Trigonal NiMnMo2N4 from first principles

This crystal was built from MgMnMo2N4 (P-3m1; itself made from MnMoN2 by substitution) by replacing Mg by Ni.

How was it computed?
We optimised the atoms and lattice with plane-wave PBEsol in our DFT code, keeping the symmetry. For comparison we relaxed it with the machine-learned potential PET-OMat-S.

Computing times, on virtual CPUs of a shared Intel Xeon (Granite Rapids) server
Method | k-points | One run
PBEsol (our DFT code) | 14×14×3 | 51 s on 1 CPU
PET-OMat-S | n/a | under 1 s on 1 CPU
One run is the wall time to compute the 8-atom cell from scratch, at fixed geometry with those k-points, plus any analysis of its bands, orbitals and charges, which differs between methods.

The formation energy's elemental references include antiferromagnetic fcc Mn. The density of states is a broadened average over interpolated bands, and can be 20% or more from the value at the Fermi level itself. Bulk NiMnMo2N4 was computed with parallel spins. At its relaxed geometry under PBEsol, the lower of two antiparallel starts ends within 15 meV per magnetic atom, so the true order is left open.

Where are the atoms?
The crystal is trigonal (P-3m1). Its primitive cell in JSON:
{"lattice_angstrom": [[1.4152, -2.4511, 0.0], [1.4152, 2.4511, 0.0], [0.0, 0.0, 10.3872]], "species": ["N", "N", "N", "N", "Ni", "Mn", "Mo", "Mo"], "fractional": [[0.3333, 0.6667, 0.882], [0.6667, 0.3333, 0.376], [0.3333, 0.6667, 0.624], [0.6667, 0.3333, 0.118], [0.0, 0.0, 0.5], [0.0, 0.0, 0.0], [0.0, 0.0, 0.7491], [0.0, 0.0, 0.2509]]}

What does the calculation predict?
Method | Formation energy (eV/atom) | Spin moment per atom (μB) | Volume per atom (Å³) | Density of states at E_F (states/eV per atom)
PBEsol | −0.419 | 0.26 | 9.01 | 0.40
PET-OMat-S | −0.331 | n/a | 9.42 | n/a

It has no band gap in PBEsol, and the states at the Fermi level are mainly Mn d, Ni d and Mo d. In VASP, PBEsol gives a formation energy of −0.459 eV/atom. The hybrid HSE06 in our DFT code has no result, as its electronic state failed the program's own checks.

What is known of its stability?
At 0 K, PET-OMat-S finds it unstable against strain.